Relaxed structures: HfTaSe2Te2

A uniaxial stress strained a sheet of HfTaSe2Te2 along a shortest lattice vector. Positive strain is tensile. The atoms and the rest of the lattice relaxed, so that the only stress is the imposed one.

A sheet of HfTaSe2Te2, +1% uniaxial strain along a shortest lattice vector, relaxed in PBEsol (Quantum ESPRESSO):
6
Lattice="3.6883 0 0 0 6.325 0 0 0 16.4768" pbc="T T F"
Se 0 2.062 6.526
Se 1.844 5.331 6.559
Hf 1.844 3.16 8.044
Ta 0 6.321 8.1
Te 1.844 1.033 9.94
Te 0 4.231 9.957

A sheet of HfTaSe2Te2, +2% uniaxial strain along a shortest lattice vector, relaxed in PBEsol (Quantum ESPRESSO):
6
Lattice="3.7248 0 0 0 6.3109 0 0 0 16.4768" pbc="T T F"
Se 0 2.065 6.532
Se 1.862 5.326 6.565
Hf 1.862 3.153 8.044
Ta 0 6.308 8.1
Te 1.862 1.023 9.935
Te 0 4.213 9.952

A sheet of HfTaSe2Te2, +4% uniaxial strain along a shortest lattice vector, relaxed in PBEsol (Quantum ESPRESSO):
6
Lattice="3.7978 0 0 0 6.2851 0 0 0 16.4768" pbc="T T F"
Se 0 2.071 6.544
Se 1.899 5.32 6.58
Hf 1.899 3.141 8.042
Ta 0 6.282 8.1
Te 1.899 1.004 9.922
Te 0 4.18 9.939

A sheet of HfTaSe2Te2, +4% uniaxial strain along a shortest lattice vector, other dimensions held, relaxed in PBEsol (Quantum ESPRESSO):
6
Lattice="3.7978 0 0 0 6.3389 0 0 0 16.4768" pbc="T T F"
Se 0 2.082 6.552
Se 1.899 5.361 6.586
Hf 1.899 3.167 8.041
Ta 0 6.334 8.101
Te 1.899 1.018 9.916
Te 0 4.223 9.932
